Orthorhombic Cu2CrOF4 from first principles

The starting structure is that of Li2VOF4 (Cmcm), with V replaced by Cr, and Li replaced by Cu.

VASP relaxed the atoms and the lattice in PBE+U, with PBE PAW potentials (O, F, Cr_pv, Cu), a 520 eV cutoff, Gaussian smearing of 0.05 eV, U = 3.7 eV on Cr d and 6×6×2 k-points along the computed cell's own vectors. r2SCAN was run once at that geometry, with no U, from the same starting spins. Its potential for Cr has the 3p shell in the core. The spins are collinear and spin–orbit coupling is left out, so no moment has an orbital part. An atom's moment is the part within a sphere round it, so the atoms' moments needn't add up to the cell's. In a test, such moments on V to Ni lay typically 0.2 to 0.4 μB from measured ordered moments. In a test, a search of spin orders like the one below ended with antiparallel spins for three in four known antiferromagnets, and with parallel ones for seven in eight ferromagnets.

Computing times, on virtual CPUs of a shared Intel Xeon server
Method | k-points | Work | Runs | Total CPU time
PBE+U (VASP) | 6×6×2 | 1 cell of 16 atoms, relaxed | 7 | 4.2 h
r2SCAN (VASP) | 6×6×2 | 1 cell of 16 atoms, fixed geometry | 1 | 2.8 h
A total includes any relaxation, mostly from another method's geometry, and further runs for band edges, spin states, other properties or references, whose cells and meshes can differ.

In a metal, r2SCAN tends to overstate moments. The PBE+U formation energy is against the pure elements, each relaxed by the same method but with no U on Cr. It includes the fitted corrections of Wang et al. (2021) that the Materials Project uses: −0.687 eV for each O, −0.462 eV for each F and −1.999 eV for each Cr. In a test on known compounds, such values lay typically 0.05 eV per atom from measured enthalpies, and over 0.18 in one case of ten. It doesn't show whether the crystal is stable against other compounds.

The crystal is orthorhombic, Cmcm (No. 63), with a = 4.070 Å, b = 10.545 Å, c = 9.889 Å. These and the sites are of the conventional cell, and the computed one has 16 atoms.

Element | Site | Position | Spin moment in PBE+U (μB) | Spin moment in r2SCAN (μB)
O | 4c | 0, 0.2487, 1/4 | −0.17 | −0.15
F | 8f | 0, 0.6551, 0.1035 | −0.06 | −0.05
F | 8f | 0, 0.0836, 0.6085 | −0.01 | 0.00
Cr | 4c | 0, 0.2123, 3/4 | 3.00 | 2.96
Cu | 8f | 0, 0.1382, 0.0891 | −0.38 | −0.40

Property | Method and value
Net spin moment of the 16-atom cell | PBE+U gives 4.00 μB, r2SCAN gives 4.00 μB
Formation energy | PBE+U gives −2.011 eV/atom
Volume | PBE+U gives 13.26 Å³ per atom

In PBE+U the state given has antiparallel spins that don't cancel, and no gap or one of under 0.1 eV. Its spins started with sizes of 4 μB on Cr and 1 μB on Cu. The crystal was first relaxed from a start with parallel spins, and two other patterns of signs were then tried at that geometry. The lower lay 10 meV per atom of Cr or Cu below the first state, so it was relaxed in its turn and is the one given. The first had parallel spins, with a net moment of 8.00 μB for this cell. An order that wasn't tried may lie lower. The relaxation kept the symmetry of the atoms and their starting spins. Any distortions of under 0.02 Å were then averaged out.